Relaxed structures: In2Al5As5Sb2

In In2Al5As5Sb2, one In atom in 6 (site 2 of 2) was replaced by Ga, Sn or Pb. All runs used one cell of 42 atoms, in which the atoms and the lattice relaxed.

In2Al5As5Sb2 (Cm), relaxed in r2SCAN+rVV10:
{"group": "Cm", "cell": {"a": 7.253, "b": 4.187, "c": 24.056, "beta": 95.76}, "sites": [["Al", "2a", 0.0007, 0, 0.0022], ["Al", "2a", 0.0675, 0.5, 0.7025], ["Al", "2a", 0.1451, 0, 0.4352], ["Al", "2a", 0.2118, 0.5, 0.1356], ["Al", "2a", 0.3562, 0.5, 0.5688], ["As", "2a", 0.0333, 0.5, 0.5998], ["As", "2a", 0.1112, 0, 0.3334], ["As", "2a", 0.1776, 0.5, 0.0329], ["As", "2a", 0.322, 0.5, 0.4661], ["As", "2a", 0.4667, 0.5, 0.9003], ["In", "2a", 0.2867, 0, 0.8603], ["In", "2a", 0.4312, 0, 0.2934], ["Sb", "2a", 0.2478, 0, 0.7433], ["Sb", "2a", 0.3921, 0, 0.1764]]}

Ga substituting for In (site 2 of 2) in In2Al5As5Sb2 (Cm), 1 in 6, relaxed in r2SCAN:
42
Lattice="0.0004 -7.2507 0.0001 -6.2795 -3.625 -0.0001 2.0927 -1.2082 -23.918" pbc="T T T"
As -2.19 -8.403 -21.472
As -4.187 -4.945 -21.472
As 0.097 -4.778 -21.472
Ga -4.186 -7.25 -20.618
In 0 -7.251 -20.572
In -2.093 -3.625 -20.572
Sb -4.187 -7.25 -17.937
Sb 0 -7.25 -17.775
Sb -2.094 -3.625 -17.775
Al -4.187 -9.635 -16.848
Al -2.122 -6.058 -16.848
Al 0.028 -2.433 -16.847
As -4.186 -9.656 -14.384
As -2.103 -6.048 -14.384
As 0.01 -2.423 -14.383
Al -2.09 -8.461 -13.632
Al -4.186 -4.83 -13.632
Al -0.003 -4.836 -13.632
As -2.091 -8.46 -11.168
As -4.186 -4.83 -11.168
As -0.003 -4.836 -11.168
Al 0 -7.252 -10.419
Al -4.188 -7.25 -10.426
Al -2.092 -3.624 -10.419
As 0 -7.254 -7.974
As -4.189 -7.249 -7.98
As -2.091 -3.623 -7.975
In -4.186 -9.666 -7.015
In -2.094 -6.043 -7.015
In 0.001 -2.417 -6.999
Sb -4.186 -9.667 -4.204
Sb -2.093 -6.042 -4.204
Sb 0.001 -2.417 -4.182
Al -2.099 -8.455 -3.213
Al -4.179 -4.83 -3.213
Al 0 -4.842 -3.213
As -2.105 -8.452 -0.748
As -4.174 -4.826 -0.749
As 0 -4.848 -0.749
Al -4.204 -7.24 -0.003
Al -2.075 -3.615 -0.003
Al 0 -0.021 -0.003

Ga substituting for In (site 2 of 2) in In2Al5As5Sb2 (Cm), 1 in 6, relaxed in PBEsol:
42
Lattice="0.0006 -7.2353 0.0002 -6.2664 -3.6171 -0.0001 2.0881 -1.2055 -23.8496" pbc="T T T"
As -2.184 -8.386 -21.407
As -4.178 -4.932 -21.407
As 0.095 -4.769 -21.407
Ga -4.178 -7.235 -20.559
In 0 -7.235 -20.514
In -2.089 -3.617 -20.514
Sb -4.178 -7.234 -17.894
Sb 0 -7.235 -17.728
Sb -2.089 -3.617 -17.728
Al -4.178 -9.611 -16.802
Al -2.119 -6.046 -16.802
Al 0.029 -2.428 -16.801
As -4.177 -9.635 -14.34
As -2.099 -6.035 -14.34
As 0.01 -2.417 -14.338
Al -2.085 -8.443 -13.595
Al -4.177 -4.818 -13.595
Al -0.004 -4.826 -13.595
As -2.086 -8.442 -11.132
As -4.177 -4.818 -11.132
As -0.003 -4.826 -11.132
Al -4.179 -7.234 -10.399
Al 0 -7.237 -10.389
Al -2.087 -3.616 -10.389
As -4.182 -7.232 -7.953
As 0 -7.239 -7.945
As -2.086 -3.615 -7.945
In -4.178 -9.645 -6.995
In -2.09 -6.03 -6.995
In 0.001 -2.412 -6.975
Sb -4.177 -9.646 -4.198
Sb -2.089 -6.03 -4.198
Sb 0.001 -2.412 -4.173
Al -2.095 -8.437 -3.206
Al -4.169 -4.819 -3.206
Al 0.001 -4.833 -3.206
As -2.101 -8.434 -0.743
As -4.165 -4.816 -0.743
As 0 -4.838 -0.743
Al -4.195 -7.225 -0.006
Al -2.071 -3.608 -0.006
Al 0 -0.02 -0.006

Ga substituting for In (site 2 of 2) in In2Al5As5Sb2 (Cm), 1 in 6, relaxed in r2SCAN+rVV10:
42
Lattice="0.0005 -7.2271 0.0001 -6.2591 -3.6132 -0.0001 2.0858 -1.2043 -23.8456" pbc="T T T"
As -2.183 -8.375 -21.406
As -4.173 -4.929 -21.406
As 0.096 -4.762 -21.406
Ga -4.173 -7.227 -20.555
In 0 -7.227 -20.509
In -2.086 -3.613 -20.51
Sb -4.173 -7.226 -17.889
Sb 0 -7.227 -17.724
Sb -2.087 -3.613 -17.724
Al -4.173 -9.602 -16.797
Al -2.116 -6.039 -16.797
Al 0.029 -2.425 -16.797
As -4.173 -9.624 -14.339
As -2.097 -6.028 -14.339
As 0.01 -2.415 -14.338
Al -2.083 -8.433 -13.591
Al -4.172 -4.813 -13.591
Al -0.004 -4.82 -13.591
As -2.084 -8.433 -11.133
As -4.172 -4.814 -11.133
As -0.003 -4.821 -11.133
Al -4.174 -7.226 -10.395
Al 0 -7.229 -10.387
Al -2.085 -3.613 -10.387
As -4.176 -7.225 -7.956
As 0 -7.23 -7.949
As -2.084 -3.611 -7.949
In -4.173 -9.634 -6.993
In -2.088 -6.023 -6.993
In 0.001 -2.409 -6.975
Sb -4.172 -9.636 -4.195
Sb -2.086 -6.023 -4.195
Sb 0.001 -2.409 -4.172
Al -2.093 -8.428 -3.203
Al -4.165 -4.814 -3.203
Al 0 -4.827 -3.203
As -2.099 -8.424 -0.744
As -4.16 -4.81 -0.744
As 0 -4.833 -0.744
Al -4.19 -7.217 -0.004
Al -2.068 -3.603 -0.003
Al 0 -0.021 -0.003

Sn substituting for In (site 2 of 2) in In2Al5As5Sb2 (Cm), 1 in 6, relaxed in r2SCAN:
42
Lattice="-0.0016 -7.3061 0.0008 -6.3264 -3.6544 -0.0008 2.1037 -1.2145 -24.0105" pbc="T T T"
As -2.092 -8.535 -21.637
As -0.033 -4.884 -21.637
As -4.223 -4.837 -21.638
Sn -4.226 -7.303 -20.676
In -0.008 -7.303 -20.634
In -2.115 -3.649 -20.635
Sb -4.217 -7.308 -17.784
Sb -0.002 -7.306 -17.825
Sb -2.11 -3.654 -17.825
Al -4.219 -9.756 -16.835
Al -2.098 -6.082 -16.835
Al -0.012 -2.429 -16.837
As -4.219 -9.744 -14.382
As -2.109 -6.088 -14.382
As -0.002 -2.435 -14.384
Al -2.113 -8.523 -13.644
Al -4.219 -4.874 -13.645
Al 0.001 -4.869 -13.644
As -2.112 -8.523 -11.183
As -4.22 -4.872 -11.183
As -0.001 -4.869 -11.182
Al -0.003 -7.304 -10.453
Al -2.111 -3.653 -10.453
Al -4.22 -7.306 -10.449
As -4.218 -7.307 -8.002
As -0.002 -7.304 -8.005
As -2.112 -3.654 -8.006
In -4.221 -9.742 -7.057
In -2.111 -6.088 -7.057
In -0.003 -2.434 -7.063
Sb -4.221 -9.741 -4.233
Sb -2.112 -6.087 -4.233
Sb -0.003 -2.434 -4.241
Al -2.111 -8.524 -3.271
Al -4.223 -4.872 -3.273
Al -0.004 -4.866 -3.272
As -2.111 -8.524 -0.798
As -4.223 -4.871 -0.8
As -0.004 -4.867 -0.799
Al -4.224 -7.304 -0.101
Al -0.004 -7.306 -0.101
Al -2.111 -3.651 -0.102

Sn substituting for In (site 2 of 2) in In2Al5As5Sb2 (Cm), 1 in 6, relaxed in PBEsol:
42
Lattice="-0.0026 -7.2923 0.0014 -6.3139 -3.6484 -0.0015 2.0955 -1.2098 -23.9221" pbc="T T T"
As -2.093 -8.517 -21.551
As -0.038 -4.873 -21.553
As -4.218 -4.825 -21.554
Sn -4.224 -7.286 -20.601
In -0.014 -7.287 -20.554
In -2.116 -3.64 -20.556
Sb -0.003 -7.291 -17.761
Sb -2.107 -3.647 -17.763
Sb -4.208 -7.295 -17.732
Al -4.213 -9.738 -16.775
Al -2.095 -6.07 -16.775
Al -0.012 -2.424 -16.779
As -4.213 -9.724 -14.324
As -2.108 -6.077 -14.324
As -0.002 -2.43 -14.327
Al -2.111 -8.506 -13.599
Al -4.213 -4.864 -13.599
Al -0.002 -4.858 -13.598
As -2.11 -8.507 -11.137
As -4.214 -4.862 -11.138
As -0.004 -4.859 -11.136
Al -4.214 -7.292 -10.416
Al -0.006 -7.289 -10.418
Al -2.11 -3.645 -10.42
As -4.212 -7.293 -7.968
As -0.005 -7.289 -7.97
As -2.11 -3.647 -7.971
In -4.215 -9.723 -7.031
In -2.109 -6.076 -7.031
In -0.005 -2.428 -7.038
Sb -4.214 -9.723 -4.222
Sb -2.109 -6.076 -4.222
Sb -0.004 -2.429 -4.23
Al -2.109 -8.507 -3.26
Al -4.216 -4.862 -3.262
Al -0.005 -4.856 -3.261
As -2.11 -8.507 -0.788
As -4.214 -4.861 -0.791
As -0.005 -4.858 -0.79
Al -4.22 -7.289 -0.104
Al -0.006 -7.293 -0.104
Al -2.106 -3.643 -0.105

Sn substituting for In (site 2 of 2) in In2Al5As5Sb2 (Cm), 1 in 6, relaxed in r2SCAN+rVV10:
42
Lattice="-0.0016 -7.2818 0.0007 -6.3054 -3.6423 -0.0007 2.0974 -1.2109 -23.9329" pbc="T T T"
As -2.084 -8.507 -21.567
As -0.032 -4.868 -21.567
As -4.208 -4.821 -21.568
Sn -4.211 -7.279 -20.609
In -0.008 -7.279 -20.567
In -2.108 -3.637 -20.567
Sb -0.002 -7.282 -17.771
Sb -2.102 -3.641 -17.771
Sb -4.202 -7.284 -17.732
Al -4.205 -9.724 -16.782
Al -2.091 -6.062 -16.782
Al -0.011 -2.421 -16.784
As -4.205 -9.711 -14.334
As -2.101 -6.068 -14.334
As -0.001 -2.427 -14.336
Al -2.106 -8.494 -13.601
Al -4.205 -4.858 -13.602
Al 0.001 -4.853 -13.601
As -2.105 -8.495 -11.145
As -4.206 -4.856 -11.145
As -0.001 -4.853 -11.144
Al -4.206 -7.282 -10.415
Al -0.003 -7.28 -10.419
Al -2.104 -3.641 -10.42
As -4.204 -7.283 -7.975
As -0.002 -7.279 -7.978
As -2.105 -3.642 -7.979
In -4.206 -9.71 -7.032
In -2.103 -6.068 -7.032
In -0.003 -2.426 -7.039
Sb -4.207 -9.709 -4.222
Sb -2.104 -6.067 -4.222
Sb -0.003 -2.426 -4.231
Al -2.103 -8.496 -3.26
Al -4.209 -4.856 -3.261
Al -0.003 -4.85 -3.261
As -2.104 -8.495 -0.793
As -4.208 -4.855 -0.795
As -0.003 -4.851 -0.794
Al -4.21 -7.28 -0.102
Al -0.004 -7.282 -0.101
Al -2.103 -3.639 -0.102

Pb substituting for In (site 2 of 2) in In2Al5As5Sb2 (Cm), 1 in 6, spin-polarized, relaxed in r2SCAN:
42
Lattice="-0.0003 -7.2934 0 -6.3161 -3.6469 0.0001 2.1056 -1.2154 -24.1669" pbc="T T T"
As -2.032 -8.551 -21.834
As -0.074 -4.904 -21.832
As -4.211 -4.777 -21.832
In -0.002 -7.293 -20.796
In -2.106 -3.645 -20.796
Pb -4.211 -7.293 -20.734
Sb -0.001 -7.293 -17.958
Sb -2.106 -3.647 -17.958
Sb -4.211 -7.294 -17.732
Al -4.211 -9.763 -16.916
Al -2.073 -6.059 -16.917
Al -0.033 -2.412 -16.917
As -4.21 -9.743 -14.453
As -2.089 -6.07 -14.453
As -0.014 -2.423 -14.454
Al -2.111 -8.506 -13.707
Al -4.21 -4.871 -13.708
Al 0.007 -4.859 -13.708
As -2.11 -8.507 -11.244
As -4.212 -4.868 -11.244
As 0.005 -4.859 -11.244
Al -4.209 -7.295 -10.495
Al 0 -7.292 -10.508
Al -2.107 -3.648 -10.508
As -4.207 -7.296 -8.051
As 0 -7.29 -8.062
As -2.108 -3.649 -8.062
In -4.21 -9.727 -7.1
In -2.103 -6.077 -7.1
In -0.001 -2.43 -7.115
Sb -4.211 -9.725 -4.28
Sb -2.105 -6.077 -4.28
Sb -0.001 -2.431 -4.302
Al -2.099 -8.513 -3.316
Al -4.218 -4.866 -3.316
Al 0 -4.854 -3.316
As -2.095 -8.515 -0.846
As -4.222 -4.868 -0.845
As 0 -4.849 -0.846
Al -4.2 -7.3 -0.114
Al 0 -7.28 -0.113
Al -2.117 -3.653 -0.113

Pb substituting for In (site 2 of 2) in In2Al5As5Sb2 (Cm), 1 in 6, spin-polarized, relaxed in PBEsol:
42
Lattice="-0.0005 -7.2783 -0.0004 -6.3029 -3.6396 0.0005 2.1035 -1.2144 -24.0856" pbc="T T T"
As -2.028 -8.533 -21.756
As -0.067 -4.893 -21.751
As -4.2 -4.773 -21.75
Pb -4.198 -7.281 -20.663
In 0 -7.28 -20.722
In -2.099 -3.638 -20.721
Sb -0.002 -7.278 -17.904
Sb -2.102 -3.639 -17.903
Sb -4.203 -7.278 -17.687
Al -4.203 -9.745 -16.863
Al -2.067 -6.045 -16.863
Al -0.035 -2.406 -16.863
As -4.199 -9.723 -14.403
As -2.084 -6.059 -14.403
As -0.012 -2.419 -14.404
Al -2.106 -8.489 -13.666
Al -4.2 -4.863 -13.666
Al 0.01 -4.849 -13.667
As -2.105 -8.49 -11.203
As -4.202 -4.859 -11.203
As 0.005 -4.849 -11.203
Al -4.2 -7.28 -10.461
Al 0 -7.277 -10.477
Al -2.102 -3.641 -10.477
As -4.196 -7.282 -8.017
As 0.002 -7.275 -8.03
As -2.103 -3.643 -8.03
In -4.2 -9.709 -7.075
In -2.097 -6.065 -7.075
In 0 -2.426 -7.093
Sb -4.202 -9.705 -4.269
Sb -2.1 -6.065 -4.269
Sb 0 -2.426 -4.294
Al -2.094 -8.496 -3.307
Al -4.209 -4.857 -3.305
Al 0 -4.843 -3.306
As -2.09 -8.498 -0.837
As -4.211 -4.858 -0.834
As 0 -4.841 -0.835
Al -4.192 -7.284 -0.119
Al 0 -7.268 -0.116
Al -2.109 -3.644 -0.116

Pb substituting for In (site 2 of 2) in In2Al5As5Sb2 (Cm), 1 in 6, spin-polarized, relaxed in r2SCAN+rVV10:
42
Lattice="-0.0002 -7.2683 -0.0002 -6.2944 -3.6343 0.0003 2.0997 -1.2122 -24.0921" pbc="T T T"
As -2.025 -8.522 -21.766
As -0.071 -4.887 -21.763
As -4.195 -4.763 -21.763
Pb -4.194 -7.27 -20.665
In 0 -7.269 -20.731
In -2.097 -3.633 -20.731
Sb -0.001 -7.268 -17.909
Sb -2.099 -3.634 -17.908
Sb -4.197 -7.268 -17.678
Al -4.197 -9.731 -16.865
Al -2.064 -6.037 -16.865
Al -0.035 -2.403 -16.865
As -4.194 -9.71 -14.407
As -2.081 -6.049 -14.408
As -0.014 -2.415 -14.408
Al -2.104 -8.477 -13.666
Al -4.195 -4.855 -13.666
Al 0.009 -4.842 -13.666
As -2.102 -8.478 -11.207
As -4.197 -4.852 -11.207
As 0.005 -4.842 -11.208
Al -4.194 -7.27 -10.462
Al 0 -7.267 -10.477
Al -2.099 -3.636 -10.477
As -4.192 -7.271 -8.025
As 0.001 -7.265 -8.037
As -2.1 -3.637 -8.036
In -4.195 -9.694 -7.076
In -2.095 -6.057 -7.076
In -0.001 -2.422 -7.093
Sb -4.196 -9.692 -4.27
Sb -2.098 -6.056 -4.27
Sb 0 -2.422 -4.293
Al -2.091 -8.484 -3.306
Al -4.203 -4.85 -3.305
Al 0 -4.837 -3.305
As -2.087 -8.486 -0.842
As -4.206 -4.852 -0.84
As 0 -4.833 -0.841
Al -4.185 -7.275 -0.115
Al 0 -7.256 -0.113
Al -2.108 -3.64 -0.113
